Ba2Ca2ZnCu (Amm2)

Ba2Ca2ZnCu was derived from BaCaZn (Cmcm) by replacing 50% of the Zn by Cd in an ordered pattern, then replacing Cd by Cu.

How was it computed?
GPAW relaxed the cell in PBEsol, with GPAW's PBE PAW data sets, plane waves to 550 eV, Gaussian smearing of 0.1 eV. That geometry also served for the hybrid HSE06 (VASP). A copy was also relaxed with the machine-learned potential PET-OMat-S and r2SCAN (VASP).

Computing times, on virtual CPUs of a shared Intel Xeon server
Method | k-points | One run
PBEsol (GPAW) | 8×8×3 | 8.4 min on 6 CPUs
r2SCAN-L (VASP) | 8×8×3 | not given
r2SCAN (VASP) | 8×8×3 | not given
HSE06 (VASP) | 8×8×4 | not given
PET-OMat-S | n/a | under 1 s on 1 CPU
One run is the wall time to compute the 6-atom cell from scratch, at fixed geometry with those k-points, plus any analysis of its bands, orbitals and charges, which differs between methods. HSE06 (VASP) takes its exact exchange from every second k-point along each axis.

HSE06 tends to make a metal's bands too wide and its moments too large, so a GGA is often nearer to measurement. The density of states is a broadened average over interpolated bands, and can be 20% or more from the value at the Fermi level itself.

Where are the atoms?
The crystal is orthorhombic (Amm2). Its primitive cell in extended XYZ format, in Å:
6
Lattice="4.2725 0 0 0 0 -4.3421 -2.1362 11.4053 0" pbc="T T T"
Ca 0 9.961 -1.086
Ca 2.136 1.493 -3.257
Cu 0 0.671 -1.086
Zn 2.136 10.738 -3.257
Ba 0 4.087 -1.086
Ba 2.136 7.266 -3.257

What does the calculation predict?
Formation energy (eV/atom): PBEsol gives −0.082, PET-OMat-S gives −0.118, r2SCAN gives −0.087
Volume per atom (Å³): PBEsol gives 35.26, PET-OMat-S gives 37.44, r2SCAN gives 37.87
Bulk modulus (GPa): PET-OMat-S gives 18
Density of states at E_F (states/eV per atom): PBEsol gives 1.01, HSE06 gives 0.73, r2SCAN gives 0.97

It has no band gap in PBEsol. It has none in HSE06 either. Local-orbital LDA in the program SIESTA disagrees on the volume per atom, giving 30.70 Å³.

What is known of its stability?
At 0 K, PET-OMat-S finds no imaginary vibration in a supercell of 24 atoms.